Crystal record: CaLaAg2Ge2 (P-3m1)

This crystal was derived from CaLaCu2Ge2 (P-3m1) by replacing Cu by Ag.

Method
The DFT code relaxed the cell in r2SCAN, with the DFT code's soft PAW datasets, plane waves to 500 eV, Gaussian smearing of 0.1 eV. A copy was also relaxed with the hybrid HSE06, PBEsol and the machine-learned potential MACE-MPA-0.

Computing times, on virtual CPUs of a shared AMD EPYC server
Method | k-points | One run
r2SCAN | 10×10×4 | 39 s on 1 CPU
PBEsol | 10×10×4 | 19 s on 1 CPU
r2SCAN+SOC | 10×10×4 | 86 s on 1 CPU
HSE06 | 8×8×3 | 37 s on 4 CPUs
HSE12s | 8×8×3 | 38 s on 4 CPUs
MACE-MPA-0 | n/a | under 1 s on 1 CPU
One run is the wall time to compute the 6-atom cell from scratch, at fixed geometry with those k-points, plus any analysis of its bands, orbitals and charges, which differs between methods.

HSE06 tends to make a metal's bands too wide and its moments too large, so a GGA is often nearer to measurement. The density of states is a broadened average over interpolated bands, and can be 20% or more from the value at the Fermi level itself.

Structure
The crystal is trigonal (P-3m1). Its primitive cell in POSCAR format:
CaLaAg2Ge2
1.0
2.2593 0 3.9132
2.2593 0 -3.9132
0 7.8328 0
Ca Ag Ge La
1 2 2 1
Direct
0 0 0
0.3333 0.6667 0.2235
0.6667 0.3333 0.7765
0.3333 0.6667 0.7442
0.6667 0.3333 0.2558
0 0 0.5

Properties
Property | r2SCAN | HSE06 | PBEsol | MACE-MPA-0
Formation energy (eV/atom) | −0.606 | −0.586 | −0.585 | −0.578
Volume per atom (Å³) | 23.08 | 23.10 | 22.09 | 23.50
Bulk modulus (GPa) | n/a | 60 | 65 | 54
Density of states at E_F (states/eV per atom) | 0.53 | 0.41 | 0.48 | n/a
Shear modulus (GPa) | n/a | 39 | 38 | 31
Debye temperature from elasticity (K) | n/a | 285 | 279 | 256
Highest phonon at Γ (cm⁻¹) | 185 | 188 | 191 | 167

It has no band gap in r2SCAN, and the states at the Fermi level are mainly Ge p. It has none in HSE06 or HSE12s either.

Stability
At 0 K, r2SCAN finds no imaginary vibration at the zone centre.